TiNb3Mo2Al4 (P1)

This crystal was modelled from Ti2MoAl2 (C2/m) by replacing 75% of the Ti by Nb in an ordered pattern.

We optimised the atoms and lattice with plane-wave r2SCAN in VASP. For comparison we relaxed it with PBEsol (VASP) and the machine-learned potential PET-OMAD-S.

Computing times, on virtual CPUs of a shared Intel Xeon server
Method | k-points | One run
r2SCAN (VASP) | 7×7×5 | not given
r2SCAN (GPAW) | 7×7×5 | 7.6 min on 8 CPUs
PBEsol (VASP) | 7×7×5 | not given
MS-B86bl (VASP) | 7×7×5 | not given
PET-OMAD-S | n/a | under 1 s on 1 CPU
One run is the wall time to compute the 10-atom cell from scratch, at fixed geometry with those k-points, plus any analysis of its bands, orbitals and charges, which differs between methods.

The density of states is a broadened average over interpolated bands, and can be 20% or more from the value at the Fermi level itself.

The crystal is triclinic (P1). Its primitive cell in fractional coordinates:
a, b, c = 5.308, 5.31, 6.961 Å; α, β, γ = 80.38°, 112.59°, 116.1°
Al 0.3421 0.147 0.3895
Al 0.8402 0.645 0.39
Al 0.658 0.8525 0.6112
Al 0.1593 0.3536 0.6118
Nb 0.2753 0.8844 0.7833
Nb 0.7248 0.1178 0.2118
Nb 0.2223 0.6173 0.2116
Ti 0.7787 0.3823 0.7922
Mo 0.0012 0.9986 0.9989
Mo 0.498 0.5015 0.9997

Property | r2SCAN | PBEsol | PET-OMAD-S
Formation energy (eV/atom) | −0.260 | −0.218 | −0.213
Volume per atom (Å³) | 16.27 | 15.99 | 15.99
Bulk modulus (GPa) | n/a | n/a | 148
Density of states within 0.4 eV of E_F (states/eV per atom) | 0.68 | 0.71 | n/a

It has no band gap in r2SCAN, and the states at the Fermi level are mainly Nb d and Mo d.

At 0 K, PET-OMAD-S finds no imaginary vibration in a supercell of 80 atoms.